Relaxed structures: Ru2Pt

In Ru2Pt, every Pt atom was replaced by Rh or Ir. Each began in the structure of Ru2Pt, and the atoms and the lattice relaxed within its symmetry.

Ru2Pt (Immm), relaxed in PBE (VASP):
{"group": "Immm", "cell": {"a": 2.725, "b": 3.826, "c": 8.266}, "sites": [["Pt", "2a", 0, 0, 0], ["Ru", "4i", 0, 0, 0.3246]]}

Ru2Rh (Immm), relaxed in PBE (VASP):
{"group": "Immm", "cell": {"a": 2.694, "b": 3.81, "c": 8.109}, "sites": [["Rh", "2a", 0, 0, 0], ["Ru", "4i", 0, 0, 0.3298]]}

Ru2Ir (Immm), relaxed in PBE (VASP):
{"group": "Immm", "cell": {"a": 2.705, "b": 3.829, "c": 8.124}, "sites": [["Ir", "2a", 0, 0, 0], ["Ru", "4i", 0, 0, 0.3321]]}
